Crystal record: AgNi3Au3In3 (P3m1)

This crystal was derived from PdNi3Au3In3 (P3m1; itself made from Ni2In3 by substitution) by replacing Pd by Ag.

VASP relaxed the cell in r2SCAN, with PBE PAW potentials (Ni, Ag, In_d, Au), a 500 eV cutoff, Gaussian smearing of 0.1 eV. A copy was also relaxed with PBEsol (VASP) and the machine-learned potential SevenNet-l3i5.

Computing times, on virtual CPUs of a shared Intel Xeon server
Method | k-points | One run
r2SCAN (VASP) | 9×9×3 | not given
r2SCAN (GPAW) | 9×9×3 | 4.5 min on 8 CPUs
PBEsol (VASP) | 9×9×3 | not given
TASK (VASP) | 9×9×3 | not given
SevenNet-l3i5 | n/a | under 1 s on 1 CPU
One run is the wall time to compute the 10-atom cell from scratch, at fixed geometry with those k-points, plus any analysis of its bands, orbitals and charges, which differs between methods.

The properties listed below are for a state with no moment on Ni. The density of states is a broadened average over interpolated bands, and can be 20% or more from the value at the Fermi level itself.

data_AgNi3Au3In3
_symmetry_space_group_name_H-M 'P3m1'
_symmetry_Int_Tables_number 156
_cell_length_a 4.33
_cell_length_b 4.33
_cell_length_c 10.829
_cell_angle_alpha 90
_cell_angle_beta 90
_cell_angle_gamma 120
loop_
_atom_site_label
_atom_site_fract_x
_atom_site_fract_y
_atom_site_fract_z
Ni1 0.3333 0.6667 0.4321
Ni2 0 0 0.078
Ni3 0 0 0.5632
Ag1 0.3333 0.6667 0.924
In1 0.3333 0.6667 0.1956
In2 0.6667 0.3333 0.0204
In3 0.3333 0.6667 0.6664
Au1 0 0 0.3258
Au2 0 0 0.8058
Au3 0.6667 0.3333 0.4886

Method | Formation energy (eV/atom) | Volume per atom (Å³) | Bulk modulus (GPa) | Density of states at E_F (states/eV per atom)
r2SCAN | −0.048 | 17.58 | n/a | 0.45
PBEsol | −0.045 | 17.18 | n/a | 0.47
SevenNet-l3i5 | −0.049 | 18.35 | 98 | n/a

It has no band gap in r2SCAN.

At 0 K, SevenNet-l3i5 finds a vibration that is very soft or unstable.